CaPbAl4S8 (P422)

CaPbAl4S8 was built from BaPbAl4Te8 (P422; itself made from BaAl2Te4 by substitution) by replacing Ba by Ca, then replacing Te by S.

Method
Structure relaxed by PBE in the program VASP. Also run on that structure: the hybrid HSE06@PBE (GPAW). Relaxed separately: the machine-learned potential PET-MAD-S 1.6.

Computing times, on virtual CPUs of a shared server
Method | k-points | One run
PBE (VASP) | 4×4×4 | not given
HSE06@PBE (GPAW) | 2×2×2 | 2 min on 2 CPUs
PET-MAD-S 1.6 | n/a | under 1 s on 1 CPU
One run is the wall time to compute the 14-atom cell from scratch, at fixed geometry with those k-points, plus any analysis of its bands, orbitals and charges, which differs between methods.

Spin-orbit coupling is left out of the properties listed below, though the crystal holds Pb. The formation energy's elemental references include the S8 molecule.

Structure
The crystal is tetragonal (P422). Its primitive cell in POSCAR format:
CaPbAl4S8
1.0
7.3628 0 0
0 7.3628 0
0 0 5.9456
Al S Ca Pb
4 8 1 1
Direct
0 0.5 0.5
0.5 0 0.5
0.5 0 0
0 0.5 0
0.8386 0.6696 0.2464
0.1614 0.3304 0.2464
0.6696 0.8386 0.7536
0.1614 0.6696 0.7536
0.8386 0.3304 0.7536
0.3304 0.1614 0.7536
0.6696 0.1614 0.2464
0.3304 0.8386 0.2464
0 0 0
0.5 0.5 0

Properties
Property | Method and value
Band gap (eV) | PBE gives 3.18, HSE06@PBE gives 4.13
Formation energy (eV/atom) | PBE gives −1.174, PET-MAD-S 1.6 gives −1.394
Volume per atom (Å³) | PBE gives 23.02, PET-MAD-S 1.6 gives 22.66
Bulk modulus (GPa) | PET-MAD-S 1.6 gives 42
Harmonic-mean electron mass (m_e) | PBE gives 2.598
Harmonic-mean hole mass (m_e) | PBE gives 1.35

In PBE the gap is indirect; the valence edge is mainly S p. In GPAW, PBE gives a harmonic-mean electron mass of 3.150 m_e. mBJ in the program VASP has no result, as it failed a test of convergence.

Stability
At 0 K, PET-MAD-S 1.6 finds no imaginary vibration in a supercell of 28 atoms.